Crystal record: Cs2HfF4Cl2 (C2/m)

The starting structure is a calculated one from the Alexandria database (agm004565836).

How was it computed?
Structure relaxed by PBEsol in the program VASP. Also run on that structure: the hybrid HSE06 (Quantum ESPRESSO). Relaxed separately: the machine-learned potential PET-MAD-S 1.6.

Computing times, on virtual CPUs of a shared Intel Xeon server
Method | k-points | One run
PBEsol (VASP) | 5×5×5 | not given
r2SCAN (VASP) | 5×5×5 | not given
TM (VASP) | 5×5×5 | not given
DD-RSH-CAM (VASP) | 3×3×3 | not given
HSE06 (Quantum ESPRESSO) | 3×3×3 | 16 min on 16 CPUs
HSE06+BSE (VASP) | 4×4×5 | not given
PET-MAD-S 1.6 | n/a | under 1 s on 1 CPU
One run is the wall time to compute the 9-atom cell from scratch, at fixed geometry with those k-points, plus any analysis of its bands, orbitals and charges, which differs between methods. One run of DD-RSH-CAM (VASP) leaves out the run for its permittivity. The time of a method with +BSE in its name includes its semilocal bands and screening, but not the run whose gap it borrows.

Where are the atoms?
The crystal is monoclinic (C2/m). Its primitive cell in POSCAR format:
Cs2HfF4Cl2
1.0
6.329 -3.2391 0.0047
6.329 3.2391 0.0047
-0.3331 0 5.405
F Cl Cs Hf
4 2 2 1
Direct
0.8247 0.2663 0.2357
0.1753 0.7337 0.7643
0.7337 0.1753 0.7643
0.2663 0.8247 0.2357
0.18 0.18 0.839
0.82 0.82 0.161
0.3575 0.3575 0.3564
0.6425 0.6425 0.6436
0 0 0

What does the calculation predict?
Band gap (eV): PBEsol gives 5.80, HSE06 gives 6.94
Formation energy (eV/atom): PBEsol gives −3.011, PET-MAD-S 1.6 gives −3.254
Volume per atom (Å³): PBEsol gives 24.62, PET-MAD-S 1.6 gives 24.77
Bulk modulus (GPa): PBEsol gives 15, PET-MAD-S 1.6 gives 15
Shear modulus (GPa): PBEsol gives 6, PET-MAD-S 1.6 gives 5

In PBEsol the gap is nearly direct; the valence edge is mainly Cl p; the conduction edge is mainly Hf d. The hybrid DD-RSH-CAM in the program VASP disagrees on the band gap, giving 9.89 eV. Local-orbital LDA in the program SIESTA disagrees on the volume per atom, giving 21.71 Å³. Excitons were added by the Bethe-Salpeter equation (HSE06+BSE, in VASP), on PBEsol bands moved rigidly to the gap of HSE06. In tests, such excitons' binding energies lay up to 35% above those of published calculations. The ions are held still. In a polar crystal their screening weakens the real binding, at times severalfold if it is well under 1 eV. The equation's k-mesh and limited bands can put its refractive index 5% off, or 10% near the absorption edge. HSE06's gap is often 1 to 3 eV too narrow in a wide-gap crystal, and about 1 eV in a thin film, which puts the excitons too low by as much, and an index up to 15% too high. In HSE06+BSE, the lowest direct exciton's binding energy is 2.38 eV, the lowest bright exciton's energy is 4.88 eV and the mean refractive index at 589 nm is 1.70. The binding energy counts from the smallest direct gap, and that exciton is dark or weak.

What is known of its stability?
At 0 K, PBEsol finds no imaginary vibration at the zone centre.